Relaxed structures: AlTaSe4

In AlTaSe4, every Ta atom was replaced by V or Sb. Each began in the structure of AlTaSe4, and the atoms and the lattice relaxed within its symmetry.

AlTaSe4 (P2/m), unstable to distortion according to a learned potential, relaxed in rev-vdW-DF2 (VASP):
{"group": "P2/m", "cell": {"a": 6.346, "b": 3.539, "c": 6.588, "beta": 109.38}, "sites": [["Al", "1a", 0, 0, 0], ["Se", "2m", 0.2518, 0, 0.7442], ["Se", "2n", 0.2436, 0.5, 0.2375], ["Ta", "1e", 0.5, 0.5, 0]]}

AlVSe4 (P2/m), spin-polarized, relaxed in rev-vdW-DF2 (VASP):
{"group": "P2/m", "cell": {"a": 6.233, "b": 3.403, "c": 6.363, "beta": 108.43}, "sites": [["Al", "1a", 0, 0, 0], ["Se", "2m", 0.2575, 0, 0.7494], ["Se", "2n", 0.2572, 0.5, 0.2459], ["V", "1e", 0.5, 0.5, 0]]}

AlVSe4 (P2/m), spin-polarized, relaxed in r2SCAN+D3(BJ) (VASP):
{"group": "P2/m", "cell": {"a": 6.229, "b": 3.418, "c": 6.321, "beta": 108.15}, "sites": [["Al", "1a", 0, 0, 0], ["Se", "2m", 0.2583, 0, 0.7522], ["Se", "2n", 0.2519, 0.5, 0.2426], ["V", "1e", 0.5, 0.5, 0]]}

AlSbSe4 (P2/m), relaxed in r2SCAN+D3(BJ) (VASP):
{"group": "P2/m", "cell": {"a": 6.383, "b": 3.71, "c": 6.52, "beta": 109.12}, "sites": [["Al", "1a", 0, 0, 0], ["Sb", "1e", 0.5, 0.5, 0], ["Se", "2m", 0.2336, 0, 0.7456], ["Se", "2n", 0.2374, 0.5, 0.2393]]}

AlVSe4 (P2/m), held on the lattice of AlTaSe4, spin-polarized, relaxed in rev-vdW-DF2 (VASP):
{"group": "P2/m", "cell": {"a": 6.349, "b": 3.539, "c": 6.592, "beta": 109.36}, "sites": [["Al", "1a", 0, 0, 0], ["Se", "2m", 0.2606, 0, 0.7611], ["Se", "2n", 0.2558, 0.5, 0.233], ["V", "1e", 0.5, 0.5, 0]]}

AlVSe4 (P2/m), held on the lattice of AlTaSe4, spin-polarized, relaxed in r2SCAN+D3(BJ) (VASP):
{"group": "P2/m", "cell": {"a": 6.316, "b": 3.557, "c": 6.588, "beta": 109.54}, "sites": [["Al", "1a", 0, 0, 0], ["Se", "2m", 0.2578, 0, 0.7643], ["Se", "2n", 0.2533, 0.5, 0.2298], ["V", "1e", 0.5, 0.5, 0]]}
